Relaxed structures: Cu3Mo2O9

In Cu3Mo2O9, one Mo atom in 4 (site 2 of 2) was replaced by Cr or W. All runs used one cell of 28 atoms, in which the atoms and the lattice relaxed.

Cu3Mo2O9 (P-1), spin-polarized, relaxed in HSE06:
{"group": "P-1", "cell": {"a": 7.365, "b": 8.06, "c": 8.246, "alpha": 64.22, "beta": 88.91, "gamma": 65.95}, "sites": [["Cu", "2i", 0.0691, 0.1501, 0.4791], ["Cu", "2i", 0.1251, 0.7849, 0.9003], ["Cu", "2i", 0.2945, 0.9136, 0.2702], ["Mo", "2i", 0.2035, 0.2815, 0.8073], ["Mo", "2i", 0.4357, 0.3268, 0.2915], ["O", "2i", 0.0392, 0.0188, 0.3396], ["O", "2i", 0.0947, 0.2751, 0.6262], ["O", "2i", 0.1229, 0.5317, 0.7664], ["O", "2i", 0.1399, 0.135, 0.0223], ["O", "2i", 0.2591, 0.5853, 0.1514], ["O", "2i", 0.3067, 0.1741, 0.3591], ["O", "2i", 0.3814, 0.7623, 0.8274], ["O", "2i", 0.4394, 0.699, 0.5152], ["O", "2i", 0.4643, 0.1737, 0.824]]}

Cr substituting for Mo (site 2 of 2) in Cu3Mo2O9 (P-1), 1 in 4, spin-polarized, relaxed in HSE06:
28
Lattice="7.27 0.0907 -0.0565 3.1699 7.4088 0.1297 0.1313 3.7539 7.3292" pbc="T T T"
O 1.438 1.117 0.169
Cu 7.018 2.087 0.72
O 3.758 4.805 1.233
O 5.2 2.528 1.283
O 6.534 6.823 1.369
Mo 8.107 6.106 1.471
O 7.914 4.412 1.762
Cr 4.24 3.524 2.146
Cu 5.084 7.849 2.077
O 0.397 1.478 2.485
O 2.93 2.697 2.624
O 8.967 6.875 2.768
Cu 1.012 2.999 3.495
O 5.062 4.026 3.455
O 5.444 7.186 3.846
Cu 9.561 8.341 3.88
O 1.586 4.458 4.608
O 7.766 8.562 4.8
O 10.213 9.823 4.928
Cu 5.484 3.396 5.269
Mo 6.32 7.703 5.265
O 2.713 6.838 5.68
Mo 2.474 5.149 5.931
O 4.033 4.389 5.988
O 6.771 6.3 6.237
O 5.322 8.803 6.189
Cu 3.523 9.149 6.733
O 9.126 10.124 7.225

Cr substituting for Mo (site 2 of 2) in Cu3Mo2O9 (P-1), 1 in 4, spin-polarized, relaxed in PBEsol (doubtful):
28
Lattice="7.184 0.0444 -0.0877 3.0864 7.204 0.0656 0.0753 3.6111 7.2399" pbc="T T T"
O 1.402 1.122 0.225
Cu 6.895 1.994 0.694
O 5.103 2.34 1.241
O 3.656 4.668 1.162
O 6.396 6.597 1.245
Mo 7.981 5.861 1.334
O 7.767 4.142 1.591
Cu 4.965 7.572 1.994
Cr 4.16 3.391 2.105
O 0.343 1.369 2.498
O 2.835 2.559 2.648
O 8.856 6.569 2.689
Cu 1.045 2.924 3.434
O 5.035 3.938 3.395
O 5.252 6.86 3.712
Cu 9.319 8.043 3.722
O 1.473 4.39 4.532
O 7.64 8.262 4.639
O 10.014 9.479 4.715
Mo 6.158 7.42 5.12
Cu 5.398 3.309 5.157
O 2.655 6.735 5.662
O 3.954 4.238 5.902
Mo 2.391 5.025 5.887
O 5.195 8.579 6.045
O 6.59 6.013 6.117
Cu 3.411 8.845 6.584
O 8.952 9.788 7

Cr substituting for Mo (site 2 of 2) in Cu3Mo2O9 (P-1), 1 in 4, spin-polarized, relaxed in r2SCAN:
28
Lattice="7.1823 0.0169 -0.0997 3.0577 7.1778 0.0249 0.0495 3.5679 7.2345" pbc="T T T"
O 1.378 1.027 0.144
Cu 6.865 1.922 0.617
O 5.067 2.375 1.127
O 3.636 4.702 1.202
O 6.336 6.517 1.222
Mo 7.927 5.804 1.31
O 7.744 4.076 1.53
Cu 4.883 7.508 1.929
Cr 4.151 3.374 2.068
O 0.305 1.364 2.433
O 2.836 2.528 2.575
O 8.742 6.506 2.686
Cu 0.976 2.877 3.386
O 5.045 3.846 3.367
O 5.171 6.865 3.695
Cu 9.346 7.952 3.752
O 1.536 4.333 4.452
O 7.559 8.236 4.618
O 10.029 9.447 4.734
Mo 6.115 7.353 5.102
Cu 5.412 3.26 5.168
O 2.598 6.692 5.652
Mo 2.377 4.968 5.846
O 3.955 4.22 5.891
O 6.599 5.901 6.018
O 5.172 8.456 6.104
Cu 3.384 8.824 6.603
O 8.909 9.746 7.004

W substituting for Mo (site 2 of 2) in Cu3Mo2O9 (P-1), 1 in 4, spin-polarized, relaxed in HSE06:
28
Lattice="7.3746 0.0845 -0.0316 3.208 7.4055 0.1185 0.1543 3.7314 7.357" pbc="T T T"
O 1.464 1.087 0.174
Cu 7.158 2.028 0.728
O 3.816 4.936 1.169
O 5.358 2.445 1.275
O 6.628 6.824 1.376
Mo 8.207 6.113 1.478
O 8.007 4.424 1.743
Cu 5.143 7.797 2.087
W 4.307 3.547 2.169
O 0.399 1.404 2.499
O 2.862 2.648 2.647
O 9.054 6.84 2.811
Cu 1.067 2.893 3.543
O 5.176 4.094 3.6
O 5.565 7.137 3.859
Cu 9.67 8.315 3.906
O 1.688 4.367 4.636
O 7.858 8.569 4.789
O 10.333 9.813 4.945
Mo 6.432 7.677 5.273
Cu 5.595 3.43 5.364
O 2.723 6.799 5.692
Mo 2.528 5.109 5.966
O 4.109 4.404 6.078
O 5.384 8.762 6.162
O 6.93 6.304 6.267
Cu 3.582 9.196 6.711
O 9.273 10.138 7.271

W substituting for Mo (site 2 of 2) in Cu3Mo2O9 (P-1), 1 in 4, spin-polarized, relaxed in PBEsol (doubtful):
28
Lattice="7.2909 0.0605 -0.0618 3.1487 7.2185 0.0662 0.1112 3.6039 7.2859" pbc="T T T"
O 1.423 1.047 0.201
Cu 7.042 1.945 0.681
O 3.774 4.853 1.142
O 5.253 2.299 1.197
O 6.526 6.641 1.326
Mo 8.105 5.888 1.373
O 7.867 4.178 1.619
Cu 5.028 7.548 2.022
W 4.257 3.441 2.132
O 0.369 1.39 2.51
O 2.787 2.568 2.634
O 9.005 6.554 2.726
Cu 1.056 2.84 3.5
O 5.182 4.004 3.54
O 5.354 6.894 3.774
Cu 9.528 7.989 3.837
O 1.565 4.302 4.541
O 7.726 8.348 4.608
O 10.216 9.549 4.79
Mo 6.299 7.455 5.157
Cu 5.501 3.315 5.275
O 2.649 6.701 5.658
Mo 2.433 4.983 5.912
O 4.021 4.252 5.998
O 6.828 6.068 6.145
O 5.298 8.575 6.093
Cu 3.508 8.94 6.607
O 9.109 9.793 7.068

W substituting for Mo (site 2 of 2) in Cu3Mo2O9 (P-1), 1 in 4, spin-polarized, relaxed in r2SCAN:
28
Lattice="7.3197 0.0024 -0.0443 3.1044 7.118 0.0306 0.1008 3.5221 7.2491" pbc="T T T"
O 1.399 0.936 0.131
Cu 7.061 1.827 0.64
O 5.287 2.325 1.132
O 3.705 4.829 1.186
O 6.429 6.388 1.22
Mo 8.049 5.748 1.36
O 7.914 4.019 1.555
Cu 4.949 7.346 1.94
W 4.249 3.384 2.102
O 0.318 1.261 2.443
O 2.824 2.42 2.546
O 8.779 6.445 2.79
Cu 1.054 2.745 3.422
O 5.156 3.89 3.536
O 5.367 6.762 3.712
Cu 9.469 7.891 3.816
O 1.754 4.189 4.445
O 7.692 8.219 4.678
O 10.202 9.378 4.791
Mo 6.278 7.261 5.132
Cu 5.576 3.3 5.303
O 2.606 6.624 5.68
Mo 2.475 4.894 5.876
O 4.095 4.258 6.027
O 6.829 5.824 6.042
O 5.243 8.311 6.1
Cu 3.468 8.816 6.587
O 9.124 9.704 7.104
